Relaxed structures: Pt2CuAl

In Pt2CuAl, one Al atom in 8 was replaced by Mn, Co or Sb. All runs used one cell of 32 atoms, in which the atoms and the lattice relaxed.

Mn substituting for Al in Pt2CuAl (P4/mmm), 1 in 8, spin-polarized, relaxed in r2SCAN:
{"group": "I4/mmm", "cell": {"a": 7.94, "c": 14.005}, "sites": [["Al", "2a", 0, 0, 0], ["Al", "4c", 0, 0.5, 0], ["Al", "4d", 0, 0.5, 0.25], ["Al", "4e", 0, 0, 0.2506], ["Cu", "8f", 0.25, 0.25, 0.25], ["Cu", "8h", 0.247, 0.247, 0.5], ["Mn", "2b", 0, 0, 0.5], ["Pt", "16n", 0, 0.2489, 0.1241], ["Pt", "16n", 0, 0.2524, 0.3722]]}

Mn substituting for Al in Pt2CuAl (P4/mmm), 1 in 8, spin-polarized, relaxed in PBEsol:
{"group": "I4/mmm", "cell": {"a": 7.88, "c": 14.04}, "sites": [["Al", "2a", 0, 0, 0], ["Al", "4c", 0, 0.5, 0], ["Al", "4d", 0, 0.5, 0.25], ["Al", "4e", 0, 0, 0.2503], ["Cu", "8f", 0.25, 0.25, 0.25], ["Cu", "8h", 0.247, 0.247, 0.5], ["Mn", "2b", 0, 0, 0.5], ["Pt", "16n", 0, 0.2493, 0.1242], ["Pt", "16n", 0, 0.2512, 0.3732]]}

Co substituting for Al in Pt2CuAl (P4/mmm), 1 in 8, spin-polarized, relaxed in r2SCAN:
{"group": "I4/mmm", "cell": {"a": 7.934, "c": 13.962}, "sites": [["Al", "2a", 0, 0, 0], ["Al", "4c", 0, 0.5, 0], ["Al", "4d", 0, 0.5, 0.25], ["Al", "4e", 0, 0, 0.2505], ["Co", "2b", 0, 0, 0.5], ["Cu", "8f", 0.25, 0.25, 0.25], ["Cu", "8h", 0.2465, 0.2465, 0.5], ["Pt", "16n", 0, 0.2488, 0.1238], ["Pt", "16n", 0, 0.2515, 0.3735]]}

Co substituting for Al in Pt2CuAl (P4/mmm), 1 in 8, spin-polarized, relaxed in PBEsol:
{"group": "I4/mmm", "cell": {"a": 7.869, "c": 14.02}, "sites": [["Al", "2a", 0, 0, 0], ["Al", "4c", 0, 0.5, 0], ["Al", "4d", 0, 0.5, 0.25], ["Al", "4e", 0, 0, 0.2501], ["Co", "2b", 0, 0, 0.5], ["Cu", "8f", 0.25, 0.25, 0.25], ["Cu", "8h", 0.2456, 0.2456, 0.5], ["Pt", "16n", 0, 0.2494, 0.1238], ["Pt", "16n", 0, 0.2501, 0.374]]}

Sb substituting for Al in Pt2CuAl (P4/mmm), 1 in 8, relaxed in r2SCAN:
{"group": "I4/mmm", "cell": {"a": 7.937, "c": 14.244}, "sites": [["Al", "2a", 0, 0, 0], ["Al", "4c", 0, 0.5, 0], ["Al", "4d", 0, 0.5, 0.25], ["Al", "4e", 0, 0, 0.2475], ["Cu", "8f", 0.25, 0.25, 0.25], ["Cu", "8h", 0.2473, 0.2473, 0], ["Pt", "16n", 0, 0.2491, 0.1243], ["Pt", "16n", 0, 0.2547, 0.3706], ["Sb", "2b", 0, 0, 0.5]]}

Sb substituting for Al in Pt2CuAl (P4/mmm), 1 in 8, relaxed in PBEsol:
{"group": "I4/mmm", "cell": {"a": 7.891, "c": 14.253}, "sites": [["Al", "2a", 0, 0, 0], ["Al", "4c", 0, 0.5, 0], ["Al", "4d", 0, 0.5, 0.25], ["Al", "4e", 0, 0, 0.248], ["Cu", "8f", 0.25, 0.25, 0.25], ["Cu", "8h", 0.2472, 0.2472, 0], ["Pt", "16n", 0, 0.2491, 0.1244], ["Pt", "16n", 0, 0.2546, 0.3709], ["Sb", "2b", 0, 0, 0.5]]}

Sb substituting for Al in Pt2CuAl (P4/mmm), 1 in 8, relaxed in HSE06:
{"group": "I4/mmm", "cell": {"a": 7.954, "c": 14.195}, "sites": [["Al", "2a", 0, 0, 0], ["Al", "4c", 0, 0.5, 0], ["Al", "4d", 0, 0.5, 0.25], ["Al", "4e", 0, 0, 0.2473], ["Cu", "8f", 0.25, 0.25, 0.25], ["Cu", "8h", 0.2475, 0.2475, 0], ["Pt", "16n", 0, 0.2492, 0.1245], ["Pt", "16n", 0, 0.2544, 0.3711], ["Sb", "2b", 0, 0, 0.5]]}
